Relaxed structures: SnSi7C2Ge6

In SnSi7C2Ge6, one C atom in 6 (4-fold site) was replaced by B, N or P. All runs used one cell of 48 atoms, in which the atoms and the lattice relaxed.

SnSi7C2Ge6 (Cm), relaxed in PBEsol (our DFT code):
{"group": "Cm", "cell": {"a": 6.529, "b": 3.777, "c": 24.895, "beta": 94.93}, "sites": [["C", "2a", 0.2788, 0.5, 0.3378], ["C", "2a", 0.4028, 0.5, 0.7153], ["Ge", "2a", 0.0319, 0, 0.0946], ["Ge", "2a", 0.0331, 0.5, 0.603], ["Ge", "2a", 0.1554, 0.5, 0.9635], ["Ge", "2a", 0.157, 0, 0.4722], ["Ge", "2a", 0.2779, 0, 0.8325], ["Ge", "2a", 0.4088, 0, 0.2256], ["Si", "2a", 0.0004, 0, 0.9984], ["Si", "2a", 0.0021, 0.5, 0.507], ["Si", "2a", 0.1229, 0.5, 0.8672], ["Si", "2a", 0.2472, 0, 0.7365], ["Si", "2a", 0.2543, 0.5, 0.2617], ["Si", "2a", 0.377, 0, 0.1298], ["Si", "2a", 0.3789, 0.5, 0.6388], ["Sn", "2a", 0.1215, 0, 0.3659]]}

SnSi7C2Ge6 (Cm), relaxed in GAM (VASP):
{"group": "Cm", "cell": {"a": 6.635, "b": 3.831, "c": 25.205, "beta": 95.04}, "sites": [["C", "2a", 0.0951, 0, 0.2854], ["C", "2a", 0.2214, 0, 0.6639], ["Ge", "2a", 0.0917, 0.5, 0.775], ["Ge", "2a", 0.2222, 0.5, 0.1663], ["Ge", "2a", 0.3421, 0.5, 0.5267], ["Ge", "2a", 0.3452, 0, 0.0359], ["Ge", "2a", 0.4654, 0, 0.3963], ["Ge", "2a", 0.4684, 0.5, 0.9054], ["Si", "2a", 0.0005, 0, 0.0017], ["Si", "2a", 0.1203, 0, 0.3611], ["Si", "2a", 0.1236, 0.5, 0.871], ["Si", "2a", 0.2464, 0, 0.7391], ["Si", "2a", 0.2542, 0.5, 0.2625], ["Si", "2a", 0.3775, 0, 0.1323], ["Si", "2a", 0.4974, 0, 0.4925], ["Sn", "2a", 0.3784, 0.5, 0.6349]]}

SnSi7C2Ge6 (Cm), relaxed in r2SCAN (our DFT code):
{"group": "Cm", "cell": {"a": 6.556, "b": 3.785, "c": 24.893, "beta": 95.04}, "sites": [["C", "2a", 0.279, 0.5, 0.3373], ["C", "2a", 0.4049, 0.5, 0.7148], ["Ge", "2a", 0.0317, 0, 0.0949], ["Ge", "2a", 0.0343, 0.5, 0.603], ["Ge", "2a", 0.1547, 0.5, 0.9641], ["Ge", "2a", 0.1574, 0, 0.4725], ["Ge", "2a", 0.2779, 0, 0.8333], ["Ge", "2a", 0.4086, 0, 0.2255], ["Si", "2a", 0.0022, 0.5, 0.5067], ["Si", "2a", 0.1226, 0.5, 0.8676], ["Si", "2a", 0.2458, 0, 0.7373], ["Si", "2a", 0.2537, 0.5, 0.2611], ["Si", "2a", 0.3765, 0, 0.1294], ["Si", "2a", 0.3794, 0.5, 0.6381], ["Si", "2a", 0.4995, 0.5, 0.9985], ["Sn", "2a", 0.1219, 0, 0.3659]]}

SnSi7C2Ge6 (Cm), relaxed in HSE06 (our DFT code):
{"group": "Cm", "cell": {"a": 6.536, "b": 3.788, "c": 24.904, "beta": 94.97}, "sites": [["C", "2a", 0.2787, 0.5, 0.3376], ["C", "2a", 0.4046, 0.5, 0.715], ["Ge", "2a", 0.0311, 0, 0.0948], ["Ge", "2a", 0.0332, 0.5, 0.6032], ["Ge", "2a", 0.1543, 0.5, 0.9637], ["Ge", "2a", 0.1575, 0, 0.4725], ["Ge", "2a", 0.2776, 0, 0.8328], ["Ge", "2a", 0.4076, 0, 0.2257], ["Si", "2a", 0.0031, 0.5, 0.507], ["Si", "2a", 0.1231, 0.5, 0.8672], ["Si", "2a", 0.2459, 0, 0.7366], ["Si", "2a", 0.2541, 0.5, 0.2615], ["Si", "2a", 0.3769, 0, 0.1295], ["Si", "2a", 0.3803, 0.5, 0.6387], ["Si", "2a", 0.4999, 0.5, 0.9983], ["Sn", "2a", 0.1219, 0, 0.3661]]}

B substituting for C (4-fold site) in SnSi7C2Ge6 (Cm), 1 in 6, relaxed in PBEsol (our DFT code):
48
Lattice="-0.0005 6.535 0.0006 5.6593 -3.268 0.0006 -1.8899 -1.0911 -24.9133" pbc="T T T"
Si 1.884 -1.085 -24.862
Si 0.002 2.174 -24.862
Si 3.765 2.174 -24.862
Ge 3.77 -2.181 -24
Ge 1.884 1.088 -23.984
Ge -0.004 4.355 -24
Si 3.77 -2.181 -21.611
Si 1.884 1.088 -21.598
Si -0.004 4.355 -21.611
Ge -0.004 -0.003 -20.746
Ge 3.772 -0.004 -20.745
Ge 1.882 3.269 -20.745
Si -0.012 -0.007 -18.362
Si 3.778 -0.007 -18.362
Si 1.883 3.276 -18.362
C 1.883 -1.099 -17.827
C -0.01 2.181 -17.827
C 3.776 2.18 -17.838
Si 1.884 -1.092 -15.925
Si -0.004 2.178 -15.925
Si 3.771 2.177 -15.94
Ge 3.77 -2.187 -15.025
Ge 1.889 1.091 -15.03
Ge -0.009 4.358 -15.025
Si 3.771 -2.197 -12.643
Si 1.899 1.096 -12.646
Si -0.017 4.364 -12.643
Ge 0.02 0.012 -11.764
Ge 3.77 -0.027 -11.764
Ge 1.861 3.278 -11.764
Sn 0.015 0.009 -9.114
Sn 3.77 -0.022 -9.114
Sn 1.866 3.276 -9.114
C 1.883 -1.092 -8.433
C -0.004 2.176 -8.433
B 3.769 2.176 -8.44
Si 1.887 -1.089 -6.561
Si 0 2.179 -6.561
Si 3.774 2.179 -6.472
Ge 3.772 -2.165 -5.587
Ge 1.873 1.082 -5.589
Ge 0.011 4.349 -5.587
Si 3.774 -2.163 -3.212
Si 1.874 1.082 -3.213
Si 0.014 4.349 -3.212
Ge -0.008 -0.005 -2.336
Ge 3.773 0.011 -2.335
Ge 1.896 3.262 -2.335

B substituting for C (4-fold site) in SnSi7C2Ge6 (Cm), 1 in 6, relaxed in GAM (VASP):
48
Lattice="-0.0008 6.6417 0.0002 5.7515 -3.3216 0.0002 -1.9182 -1.1075 -25.1981" pbc="T T T"
Si 1.917 -1.098 -25.139
Si 0.008 2.209 -25.139
Si 3.825 2.209 -25.139
Ge 3.834 -2.215 -24.298
Ge 1.917 1.106 -24.253
Ge -0.002 4.427 -24.298
Si 3.833 -2.215 -21.878
Si -0.002 4.427 -21.878
Si 1.916 1.106 -21.825
Ge -0.013 -0.008 -21.008
Ge 3.844 -0.009 -21.008
Ge 1.914 3.334 -21.008
Si -0.121 -0.07 -18.598
Si 3.948 -0.067 -18.597
Si 1.916 3.453 -18.597
C 1.914 -1.217 -18.012
C -0.097 2.266 -18.012
C 3.931 2.27 -18.02
Si 1.915 -1.132 -16.121
Si -0.023 2.224 -16.121
Si 3.851 2.223 -16.131
Ge 1.918 1.107 -15.258
Ge 3.832 -2.221 -15.194
Ge -0.008 4.429 -15.194
Si 3.832 -2.229 -12.789
Si 1.926 1.112 -12.83
Si -0.014 4.433 -12.789
Ge 0.025 0.014 -11.931
Ge 3.824 -0.02 -11.931
Ge 1.895 3.322 -11.931
Sn 0.006 0.004 -9.204
Sn 3.831 -0.004 -9.203
Sn 1.912 3.32 -9.203
C 1.916 -1.109 -8.484
C -0.002 2.214 -8.484
B 3.835 2.214 -8.504
Si 1.919 -1.107 -6.618
Si 0.001 2.216 -6.618
Si 3.837 2.215 -6.529
Ge 3.835 -2.204 -5.633
Ge 1.908 1.102 -5.636
Ge 0.009 4.423 -5.633
Si 3.836 -2.2 -3.226
Si 1.908 1.101 -3.229
Si 0.012 4.422 -3.226
Ge -0.006 -0.004 -2.361
Ge 3.835 0.01 -2.36
Ge 1.926 3.316 -2.36

B substituting for C (4-fold site) in SnSi7C2Ge6 (Cm), 1 in 6, relaxed in r2SCAN (our DFT code):
48
Lattice="-0.0007 6.5545 0.0004 5.676 -3.2779 0.0004 -1.8946 -1.0938 -24.915" pbc="T T T"
Si 1.89 -1.089 -24.859
Si 0.002 2.181 -24.859
Si 3.778 2.181 -24.859
Ge 3.781 -2.187 -24.009
Ge 1.89 1.091 -23.996
Ge -0.003 4.368 -24.009
Si 3.782 -2.187 -21.616
Si 1.89 1.091 -21.605
Si -0.003 4.369 -21.616
Ge -0.003 -0.002 -20.763
Ge 3.783 -0.003 -20.763
Ge 1.889 3.278 -20.763
Si -0.013 -0.007 -18.38
Si 3.791 -0.008 -18.38
Si 1.889 3.287 -18.38
C 1.89 -1.103 -17.823
C -0.011 2.188 -17.823
C 3.789 2.188 -17.832
Si 1.89 -1.096 -15.921
Si -0.004 2.185 -15.921
Si 3.783 2.184 -15.934
Ge 3.781 -2.193 -15.028
Ge 1.895 1.094 -15.033
Ge -0.008 4.371 -15.028
Si 3.782 -2.201 -12.643
Si 1.903 1.099 -12.647
Si -0.015 4.376 -12.643
Ge 0.019 0.011 -11.775
Ge 3.781 -0.026 -11.775
Ge 1.868 3.287 -11.775
Sn 0.014 0.008 -9.12
Sn 3.782 -0.02 -9.119
Sn 1.874 3.285 -9.119
C 1.889 -1.094 -8.421
C -0.004 2.183 -8.421
B 3.78 2.182 -8.427
Si 1.893 -1.092 -6.551
Si 0.001 2.186 -6.551
Si 3.786 2.186 -6.46
Ge 3.783 -2.172 -5.579
Ge 1.879 1.085 -5.58
Ge 0.011 4.362 -5.579
Si 3.785 -2.171 -3.202
Si 1.881 1.086 -3.203
Si 0.012 4.363 -3.202
Ge -0.007 -0.004 -2.335
Ge 3.784 0.009 -2.334
Ge 1.9 3.273 -2.334

N substituting for C (4-fold site) in SnSi7C2Ge6 (Cm), 1 in 6, relaxed in PBEsol (our DFT code):
48
Lattice="-0.002 6.5568 -0.0017 5.6773 -3.2801 -0.0017 -1.8807 -1.0858 -24.7049" pbc="T T T"
Si -1.875 -1.083 -24.673
Si 1.907 -1.088 -24.676
Si 0.011 2.195 -24.676
Ge 3.799 -2.178 -23.812
Ge 1.905 1.1 -23.821
Ge 0.013 4.379 -23.812
Si 3.798 -2.179 -21.423
Si 1.904 1.099 -21.43
Si 0.012 4.378 -21.423
Ge 0.013 0.008 -20.569
Ge 3.795 0.007 -20.571
Ge 1.904 3.283 -20.571
Si 0.025 0.014 -18.186
Si 3.793 0.012 -18.187
Si 1.907 3.279 -18.187
C 1.891 -1.087 -17.671
C 0.004 2.181 -17.671
C 3.776 2.18 -17.668
Si 1.896 -1.09 -15.776
Si 0.003 2.187 -15.776
Si 3.786 2.186 -15.772
Ge 3.787 -2.183 -14.9
Ge 1.892 1.092 -14.896
Ge 0.003 4.371 -14.9
Si 3.789 -2.176 -12.514
Si 1.889 1.09 -12.512
Si 0.01 4.369 -12.514
Ge -0.008 -0.004 -11.658
Ge 3.788 0.014 -11.658
Ge 1.906 3.274 -11.658
Sn 0.034 0.02 -9.019
Sn 3.787 -0.037 -9.019
Sn 1.861 3.298 -9.019
C 1.893 -1.091 -8.335
C 0.002 2.185 -8.335
N 3.784 2.185 -8.339
Si 3.786 2.186 -6.518
Si 1.895 -1.091 -6.45
Si 0.002 2.187 -6.45
Ge 3.787 -2.199 -5.603
Ge 1.906 1.101 -5.601
Ge -0.01 4.379 -5.603
Si 3.788 -2.195 -3.222
Si 1.903 1.099 -3.221
Si -0.007 4.378 -3.222
Ge 0.008 0.005 -2.357
Ge 3.787 -0.006 -2.359
Ge 1.889 3.283 -2.359

N substituting for C (4-fold site) in SnSi7C2Ge6 (Cm), 1 in 6, relaxed in r2SCAN (our DFT code):
48
Lattice="-0.0032 6.5802 -0.0009 5.697 -3.2929 -0.0009 -1.8921 -1.0924 -24.7123" pbc="T T T"
Si -1.888 -1.09 -24.678
Si 1.906 -1.098 -24.68
Si 0.002 2.199 -24.68
Ge 3.804 -2.192 -23.829
Ge 1.904 1.099 -23.843
Ge 0.004 4.39 -23.829
Si 3.806 -2.191 -21.435
Si 1.905 1.1 -21.449
Si 0.005 4.391 -21.435
Ge 0.009 0.005 -20.596
Ge 3.801 0.004 -20.598
Ge 1.904 3.289 -20.598
Si 0.036 0.021 -18.212
Si 3.774 0.023 -18.215
Si 1.907 3.257 -18.215
C 1.898 -1.063 -17.665
C 0.029 2.175 -17.665
C 3.777 2.181 -17.663
Si 1.901 -1.089 -15.77
Si 0.007 2.191 -15.77
Si 3.794 2.19 -15.764
Ge 3.8 -2.191 -14.91
Ge 1.898 1.096 -14.889
Ge 0.003 4.386 -14.91
Si 3.798 -2.186 -12.518
Si 1.894 1.093 -12.504
Si 0.006 4.382 -12.518
Ge -0.013 -0.007 -11.672
Ge 3.8 0.011 -11.667
Ge 1.909 3.286 -11.667
Sn 0.028 0.016 -9.026
Sn 3.806 -0.032 -9.019
Sn 1.875 3.312 -9.019
C 1.892 -1.091 -8.327
C 0.001 2.184 -8.327
N 3.796 2.192 -8.319
Si 3.795 2.191 -6.498
Si 1.898 -1.095 -6.437
Si 0.001 2.191 -6.437
Ge 3.797 -2.206 -5.597
Ge 1.908 1.102 -5.591
Ge -0.012 4.391 -5.597
Si 3.8 -2.203 -3.209
Si 1.907 1.101 -3.205
Si -0.008 4.392 -3.209
Ge 0.005 0.003 -2.359
Ge 3.798 -0.007 -2.361
Ge 1.893 3.293 -2.361

N substituting for C (4-fold site) in SnSi7C2Ge6 (Cm), 1 in 6, relaxed in HSE06 (our DFT code):
48
Lattice="0.0034 6.5774 0 5.6979 -3.2857 0 -1.9004 -1.0972 -24.692" pbc="T T T"
Si -1.894 -1.093 -24.646
Si 1.902 -1.098 -24.647
Si 0 2.196 -24.647
Ge 3.801 -2.189 -23.799
Ge 1.903 1.099 -23.815
Ge 0.005 4.386 -23.799
Si 3.799 -2.19 -21.401
Si 1.901 1.098 -21.417
Si 0.003 4.385 -21.401
Ge 0.004 0.002 -20.568
Ge 3.797 0.005 -20.568
Ge 1.903 3.286 -20.568
Si 0.027 0.016 -18.182
Si 3.778 0.019 -18.183
Si 1.905 3.262 -18.183
C 1.892 -1.077 -17.654
C 0.014 2.177 -17.654
C 3.78 2.183 -17.647
Si 1.895 -1.093 -15.763
Si 0.001 2.188 -15.763
Si 3.793 2.19 -15.753
Ge 3.794 -2.189 -14.912
Ge 1.892 1.092 -14.897
Ge 0.001 4.38 -14.912
Si 3.8 -2.181 -12.519
Si 1.891 1.092 -12.508
Si 0.011 4.381 -12.519
Ge -0.016 -0.009 -11.669
Ge 3.802 0.018 -11.675
Ge 1.917 3.283 -11.675
Sn 0.026 0.015 -9.024
Sn 3.792 -0.031 -9.033
Sn 1.869 3.3 -9.033
C 1.907 -1.1 -8.322
C 0.001 2.201 -8.322
N 3.801 2.194 -8.325
Si 3.804 2.196 -6.499
Si 1.903 -1.096 -6.428
Si 0.003 2.196 -6.428
Ge 3.802 -2.2 -5.589
Ge 1.912 1.104 -5.593
Ge -0.004 4.392 -5.589
Si 3.798 -2.201 -3.194
Si 1.909 1.102 -3.197
Si -0.007 4.39 -3.194
Ge 0.006 0.004 -2.352
Ge 3.799 -0.005 -2.352
Ge 1.896 3.293 -2.352

P substituting for C (4-fold site) in SnSi7C2Ge6 (Cm), 1 in 6, relaxed in PBEsol (our DFT code):
48
Lattice="0.0011 6.6008 0.0003 5.717 -3.2995 0.0003 -1.9082 -1.1017 -24.8123" pbc="T T T"
Si 1.903 -1.093 -24.73
Si 0.005 2.194 -24.73
Si 3.802 2.195 -24.731
Ge 3.808 -2.202 -23.898
Ge 1.904 1.099 -23.87
Ge -0.003 4.399 -23.898
Si 3.809 -2.202 -21.504
Si 1.904 1.099 -21.478
Si -0.003 4.399 -21.504
Ge -0.006 -0.003 -20.66
Ge 3.814 -0.005 -20.659
Ge 1.903 3.306 -20.659
Si -0.043 -0.025 -18.278
Si 3.848 -0.023 -18.277
Si 1.904 3.344 -18.277
C 1.905 -1.139 -17.763
C -0.034 2.219 -17.763
C 3.842 2.218 -17.778
Si 1.903 -1.108 -15.868
Si -0.008 2.202 -15.868
Si 3.816 2.203 -15.887
Ge 3.809 -2.21 -15.016
Ge 1.911 1.104 -15.042
Ge -0.009 4.404 -15.016
Si 1.914 1.105 -12.654
Si 3.812 -2.208 -12.636
Si -0.006 4.405 -12.636
Ge 0.019 0.011 -11.804
Ge 3.81 -0.015 -11.803
Ge 1.892 3.307 -11.803
Sn 3.81 -0.272 -9.177
Sn 0.238 0.137 -9.178
Sn 1.67 3.435 -9.177
C 1.905 -1.101 -8.366
C -0.001 2.2 -8.366
P 3.813 2.201 -8.425
Si 1.905 -1.101 -6.468
Si -0.001 2.2 -6.468
Si 3.812 2.201 -6.178
Ge 3.811 -2.143 -5.541
Ge 1.857 1.072 -5.542
Ge 0.05 4.372 -5.541
Si 3.811 -2.179 -3.152
Si 1.888 1.09 -3.153
Si 0.019 4.39 -3.152
Ge -0.012 -0.007 -2.311
Ge 3.812 0.015 -2.31
Ge 1.919 3.293 -2.31

P substituting for C (4-fold site) in SnSi7C2Ge6 (Cm), 1 in 6, relaxed in r2SCAN (our DFT code):
48
Lattice="0.0008 6.6173 0.0003 5.7311 -3.3079 0.0003 -1.9127 -1.1043 -24.8336" pbc="T T T"
Si 1.908 -1.096 -24.752
Si 0.005 2.2 -24.752
Si 3.812 2.201 -24.753
Ge 3.818 -2.207 -23.926
Ge 1.908 1.102 -23.896
Ge -0.002 4.41 -23.926
Si 3.818 -2.207 -21.53
Si 1.909 1.102 -21.499
Si -0.003 4.41 -21.53
Ge -0.008 -0.004 -20.69
Ge 3.825 -0.005 -20.689
Ge 1.908 3.315 -20.689
Si -0.062 -0.036 -18.309
Si 3.874 -0.033 -18.307
Si 1.909 3.372 -18.307
C 1.911 -1.159 -17.771
C -0.049 2.234 -17.771
C 3.866 2.232 -17.784
Si 1.908 -1.115 -15.876
Si -0.012 2.21 -15.876
Si 3.828 2.21 -15.893
Ge 1.915 1.106 -15.061
Ge 3.818 -2.215 -15.022
Ge -0.009 4.415 -15.022
Si 1.919 1.108 -12.667
Si 3.821 -2.214 -12.641
Si -0.006 4.416 -12.641
Ge 0.021 0.012 -11.817
Ge 3.818 -0.015 -11.817
Ge 1.896 3.314 -11.817
Sn 3.819 -0.269 -9.184
Sn 0.238 0.137 -9.185
Sn 1.676 3.442 -9.184
C 1.911 -1.104 -8.364
C -0.001 2.206 -8.364
P 3.823 2.207 -8.432
Si 1.91 -1.103 -6.462
Si 0 2.206 -6.462
Si 3.822 2.207 -6.186
Ge 3.821 -2.153 -5.541
Ge 1.866 1.078 -5.543
Ge 0.046 4.386 -5.541
Si 1.894 1.093 -3.151
Si 3.821 -2.186 -3.15
Si 0.017 4.402 -3.15
Ge -0.011 -0.006 -2.314
Ge 3.821 0.014 -2.314
Ge 1.922 3.302 -2.314

P substituting for C (4-fold site) in SnSi7C2Ge6 (Cm), 1 in 6, relaxed in HSE06 (our DFT code):
48
Lattice="0.0014 6.6173 0.0007 5.7314 -3.3075 0.0007 -1.9155 -1.1059 -24.8373" pbc="T T T"
Si 1.907 -1.098 -24.754
Si 0.002 2.2 -24.754
Si 3.812 2.201 -24.754
Ge 3.817 -2.208 -23.922
Ge 1.907 1.101 -23.902
Ge -0.003 4.409 -23.922
Si 3.817 -2.208 -21.522
Si 1.908 1.101 -21.504
Si -0.003 4.41 -21.522
Ge -0.006 -0.004 -20.685
Ge 3.821 -0.004 -20.684
Ge 1.906 3.311 -20.684
Si -0.029 -0.017 -18.297
Si 3.843 -0.014 -18.296
Si 1.909 3.335 -18.296
C 1.905 -1.128 -17.774
C -0.025 2.214 -17.774
C 3.837 2.215 -17.787
Si 1.906 -1.11 -15.882
Si -0.008 2.205 -15.882
Si 3.821 2.206 -15.899
Ge 1.913 1.105 -15.05
Ge 3.816 -2.217 -15.035
Ge -0.012 4.413 -15.035
Si 1.916 1.106 -12.656
Si 3.818 -2.216 -12.646
Si -0.01 4.415 -12.646
Ge 0.016 0.009 -11.813
Ge 3.817 -0.019 -11.812
Ge 1.892 3.315 -11.812
Sn 3.819 -0.271 -9.18
Sn 0.236 0.136 -9.182
Sn 1.675 3.443 -9.18
C 1.91 -1.103 -8.378
C 0 2.206 -8.378
P 3.823 2.207 -8.438
Si 1.91 -1.103 -6.477
Si 0 2.206 -6.477
Si 3.822 2.207 -6.194
Ge 1.865 1.077 -5.55
Ge 3.821 -2.152 -5.55
Ge 0.047 4.385 -5.55
Si 3.821 -2.185 -3.154
Si 1.895 1.094 -3.155
Si 0.018 4.402 -3.154
Ge -0.011 -0.006 -2.316
Ge 3.822 0.014 -2.315
Ge 1.923 3.303 -2.315
